Relaxed structures: CrFe3Sb4

In CrFe3Sb4, one Sb atom in 16 (next to 3 Cr and 3 Fe) was replaced by In or Bi. All runs used one cell of 32 atoms, in which the atoms and the lattice relaxed.

CrFe3Sb4 (P-3m1), spin-polarized, relaxed in r2SCAN:
{"group": "P-3m1", "cell": {"a": 4.118, "c": 10.715}, "sites": [["Cr", "1a", 0, 0, 0], ["Fe", "1b", 0, 0, 0.5], ["Fe", "2c", 0, 0, 0.2635], ["Sb", "2d", "1/3", "2/3", 0.135], ["Sb", "2d", "1/3", "2/3", 0.6169]]}

In substituting for Sb (next to 3 Cr and 3 Fe) in CrFe3Sb4 (P-3m1), 1 in 16, spin-polarized, relaxed in PBEsol:
{"group": "P3m1", "cell": {"a": 7.882, "c": 10.293}, "sites": [["Cr", "1b", "1/3", "2/3", 0.9982], ["Cr", "3d", 0.3443, 0.1722, 0.9976], ["Fe", "1b", "1/3", "2/3", 0.2602], ["Fe", "1b", "1/3", "2/3", 0.4993], ["Fe", "1b", "1/3", "2/3", 0.7408], ["Fe", "3d", 0.3309, 0.1655, 0.5009], ["Fe", "3d", 0.3323, 0.1662, 0.7394], ["Fe", "3d", 0.3447, 0.1724, 0.2623], ["In", "1a", 0, 0, 0.1388], ["Sb", "1a", 0, 0, 0.6233], ["Sb", "1c", "2/3", "1/3", 0.3873], ["Sb", "1c", "2/3", "1/3", 0.854], ["Sb", "3d", 0.0019, 0.501, 0.6225], ["Sb", "3d", 0.0033, 0.5016, 0.139], ["Sb", "3d", 0.1652, 0.3304, 0.8629], ["Sb", "3d", 0.1657, 0.3314, 0.3748]]}

Bi substituting for Sb (next to 3 Cr and 3 Fe) in CrFe3Sb4 (P-3m1), 1 in 16, spin-polarized, relaxed in r2SCAN:
{"group": "P3m1", "cell": {"a": 8.196, "c": 10.828}, "sites": [["Bi", "1a", 0, 0, 0.1335], ["Cr", "1b", "1/3", "2/3", 0.0004], ["Cr", "3d", 0.3428, 0.1714, 0.9975], ["Fe", "1b", "1/3", "2/3", 0.2587], ["Fe", "1b", "1/3", "2/3", 0.4994], ["Fe", "1b", "1/3", "2/3", 0.742], ["Fe", "3d", 0.3276, 0.1638, 0.738], ["Fe", "3d", 0.3318, 0.1659, 0.5009], ["Fe", "3d", 0.3445, 0.1722, 0.2637], ["Sb", "1a", 0, 0, 0.6169], ["Sb", "1c", "2/3", "1/3", 0.3891], ["Sb", "1c", "2/3", "1/3", 0.8579], ["Sb", "3d", 0.0002, 0.5001, 0.6211], ["Sb", "3d", 0.0011, 0.5006, 0.1338], ["Sb", "3d", 0.1661, 0.3323, 0.3784], ["Sb", "3d", 0.1669, 0.3338, 0.8673]]}

Bi substituting for Sb (next to 3 Cr and 3 Fe) in CrFe3Sb4 (P-3m1), 1 in 16, spin-polarized, relaxed in PBEsol:
{"group": "P3m1", "cell": {"a": 7.895, "c": 10.283}, "sites": [["Bi", "1a", 0, 0, 0.1341], ["Cr", "1b", "1/3", "2/3", 0.0003], ["Cr", "3d", 0.3454, 0.1727, 0.9976], ["Fe", "1b", "1/3", "2/3", 0.26], ["Fe", "1b", "1/3", "2/3", 0.5007], ["Fe", "1b", "1/3", "2/3", 0.7402], ["Fe", "3d", 0.3315, 0.1658, 0.7397], ["Fe", "3d", 0.333, 0.1665, 0.5003], ["Fe", "3d", 0.3379, 0.169, 0.2624], ["Sb", "1a", 0, 0, 0.6218], ["Sb", "1c", "2/3", "1/3", 0.3805], ["Sb", "1c", "2/3", "1/3", 0.8524], ["Sb", "3d", 0.0008, 0.5004, 0.6228], ["Sb", "3d", 0.0009, 0.5005, 0.1412], ["Sb", "3d", 0.1665, 0.333, 0.8613], ["Sb", "3d", 0.167, 0.3339, 0.3781]]}
